Relaxed structures: Co2FeGa

In Co2FeGa, every Ga atom was replaced by Ge or In. Each began in the structure of Co2FeGa, and the atoms and the lattice relaxed within its symmetry.

Co2FeGa (Fm-3m), spin-polarized, relaxed in revTPSS (VASP):
{"group": "Fm-3m", "cell": {"a": 5.638}, "sites": [["Co", "8c", 0.25, 0.25, 0.25], ["Fe", "4a", 0, 0, 0], ["Ga", "4b", 0, 0, 0.5]]}

Co2FeGa (Fm-3m), spin-polarized, relaxed in HSEsol (our DFT code):
{"group": "Fm-3m", "cell": {"a": 5.655}, "sites": [["Co", "8c", 0.25, 0.25, 0.25], ["Fe", "4a", 0, 0, 0], ["Ga", "4b", 0, 0, 0.5]]}

Co2FeGe (Fm-3m), spin-polarized, relaxed in r2SCAN (our DFT code):
{"group": "Fm-3m", "cell": {"a": 5.703}, "sites": [["Co", "8c", 0.25, 0.25, 0.25], ["Fe", "4a", 0, 0, 0], ["Ge", "4b", 0, 0, 0.5]]}

Co2FeGe (Fm-3m), spin-polarized, relaxed in LDA (our DFT code):
{"group": "Fm-3m", "cell": {"a": 5.579}, "sites": [["Co", "8c", 0.25, 0.25, 0.25], ["Fe", "4a", 0, 0, 0], ["Ge", "4b", 0, 0, 0.5]]}

Co2FeGe (Fm-3m), spin-polarized, relaxed in revTPSS (VASP):
{"group": "Fm-3m", "cell": {"a": 5.669}, "sites": [["Co", "8c", 0.25, 0.25, 0.25], ["Fe", "4a", 0, 0, 0], ["Ge", "4b", 0, 0, 0.5]]}

Co2FeGe (Fm-3m), spin-polarized, relaxed in HSE06 (our DFT code):
{"group": "Fm-3m", "cell": {"a": 5.719}, "sites": [["Co", "8c", 0.25, 0.25, 0.25], ["Fe", "4a", 0, 0, 0], ["Ge", "4b", 0, 0, 0.5]]}

Co2FeGe (Fm-3m), spin-polarized, relaxed in HSEsol (our DFT code):
{"group": "Fm-3m", "cell": {"a": 5.659}, "sites": [["Co", "8c", 0.25, 0.25, 0.25], ["Fe", "4a", 0, 0, 0], ["Ge", "4b", 0, 0, 0.5]]}

Co2FeIn (Fm-3m), spin-polarized, relaxed in LDA (our DFT code):
{"group": "Fm-3m", "cell": {"a": 5.815}, "sites": [["Co", "8c", 0.25, 0.25, 0.25], ["Fe", "4a", 0, 0, 0], ["In", "4b", 0, 0, 0.5]]}

Co2FeIn (Fm-3m), spin-polarized, relaxed in revTPSS (VASP):
{"group": "Fm-3m", "cell": {"a": 5.894}, "sites": [["Co", "8c", 0.25, 0.25, 0.25], ["Fe", "4a", 0, 0, 0], ["In", "4b", 0, 0, 0.5]]}

Co2FeIn (Fm-3m), spin-polarized, relaxed in HSEsol (our DFT code):
{"group": "Fm-3m", "cell": {"a": 6.012}, "sites": [["Co", "8c", 0.25, 0.25, 0.25], ["Fe", "4a", 0, 0, 0], ["In", "4b", 0, 0, 0.5]]}
